Cd2Zn2S3Te (R3m)

The starting structure is that of CdS (F-43m), with 1/2 of the Cd replaced by Zn and 1/4 of the S replaced by Te in one ordered arrangement.

Structure relaxed by r2SCAN in our DFT code. Also run on that structure: the hybrid HSE06 (VASP).

Computing times, on virtual CPUs of a shared AMD EPYC server
Method | k-points | One run
r2SCAN (our DFT code) | 7×7×7 | 1.8 min on 1 CPU
mBEEF (VASP) | 7×7×7 | not given
r2SCAN+D3(BJ)-ATM+SOC (our DFT code) | 7×7×7 | 2.6 min on 2 CPUs
B3PW91 (VASP) | 4×4×4 | not given
HSE06 (VASP) | 4×4×4 | not given
One run is the wall time to compute the 8-atom cell from scratch, at fixed geometry with those k-points, plus any analysis of its bands, orbitals and charges, which differs between methods.

Spin-orbit coupling is left out of the properties listed below, though the crystal holds Te. The formation energy's elemental references include the S8 molecule. For the thermal conductivity, force constants were fitted to randomly displaced supercells, with k-meshes of their own, for the phonons' Boltzmann equation with three-phonon, four-phonon and isotope scattering. The crystal is perfect, ordered and at its 0 K volume, and conduction and scattering by electrons are left out. With r2SCAN or PBEsol, half of about 90 measured crystals came within a fifth and nine in ten within a factor of 2, not counting the softest and most anharmonic, for which no value is given. Heat that tunnels between modes is added, by Wigner's formula. Where a gap was too narrow for Born charges, long-range dipole forces are left out, which in tests changed a value by up to about 10%. A random alloy can conduct several times less than an ordered one, and tens of times less if its masses differ widely. A learned potential lacks long-range dipole forces, and is typically 10 to 25% from DFT.

The crystal is trigonal (R3m). Its primitive cell in extended XYZ format, in Å:
8
Lattice="2.0377 3.5294 0 -2.0377 3.5294 0 0 -2.3529 13.6168" pbc="T T T"
S 0 0 7.254
S 0 2.353 4.258
S 0 4.706 1.276
Zn 0 2.353 6.587
Zn 0 4.706 3.597
Cd 0 0 0.348
Cd 0 0 9.766
Te 0 4.706 11.168

At 0 K, r2SCAN finds no imaginary vibration at the zone centre.

Band gap (eV): r2SCAN gives 0.08, HSE06 gives 0.52
Formation energy (eV/atom): r2SCAN gives −0.735
Volume per atom (Å³): r2SCAN gives 24.48
Mean lattice thermal conductivity at 300 K (W/(m K)): r2SCAN gives 2.44

The r2SCAN gap is so narrow that the bands may be crossed or inverted. In VASP, PBEsol gives a mean lattice thermal conductivity at 300 K of 1.50 W/(m K) (while in our DFT code it gives 1.73 W/(m K)). The hybrid B3PW91 in the program VASP disagrees on the band gap, giving 0.86 eV. PBEsol in our DFT code disagrees on the mean lattice thermal conductivity at 300 K, giving 1.73 W/(m K).